Monoclinic ZnSnSi2O7 from first principles

ZnSnSi2O7 was built from CdSnSi2O7 (C2; itself made from In2Ge2O7 by substitution) by replacing Cd by Zn.

Method
We optimised the atoms and lattice with plane-wave PBE, keeping the symmetry. We then ran the hybrid PBE0 on the result. For comparison we relaxed it with the machine-learned potential MACE-MPA-0.

Computing times, on virtual CPUs of a shared Intel Xeon (Granite Rapids) server
Method | k-points | One run
PBE | 5×5×6 | 93 s on 1 CPU
r2SCAN | 5×5×6 | 55 s on 1 CPU
PBE0 | 3×3×3 | 95 s on 1 CPU
MACE-MPA-0 | n/a | under 1 s on 1 CPU
One run is the wall time to compute the 11-atom cell from scratch, at fixed geometry with those k-points, plus any analysis of its bands, orbitals and charges, which differs between methods.

Structure
The crystal is monoclinic (C2). Its primitive cell in POSCAR format:
ZnSnSi2O7
1.0
3.3177 -4.2172 -0.051
3.3177 4.2172 -0.051
-1.121 0 4.6148
O Si Zn Sn
7 2 1 1
Direct
0.3675 0.0425 0.2333
0.9575 0.6325 0.7667
0.599 0.911 0.8004
0.089 0.401 0.1996
0.9548 0.0452 0.5
0.402 0.3839 0.7201
0.6161 0.598 0.2799
0.7813 0.7902 0.5915
0.2098 0.2187 0.4085
0.7021 0.2979 0
0.321 0.679 0

Properties
Property | Method and value
Band gap (eV) | PBE gives 2.96, PBE0 gives 5.53
Formation energy (eV/atom) | PBE gives −2.173, MACE-MPA-0 gives −2.367
Volume per atom (Å³) | PBE gives 11.70, MACE-MPA-0 gives 11.73
Harmonic-mean electron mass (m_e) | PBE gives 0.376
Harmonic-mean hole mass (m_e) | PBE gives 1.99
Highest TO phonon at Γ (cm⁻¹) | PBE gives 1093, MACE-MPA-0 gives 1094

In PBE the gap is indirect; the valence edge is mainly O p; the conduction edge is mainly Sn s, O s and Zn s.

Stability
At 0 K, PBE finds no imaginary vibration at the zone centre, though MACE-MPA-0 finds it unstable against strain.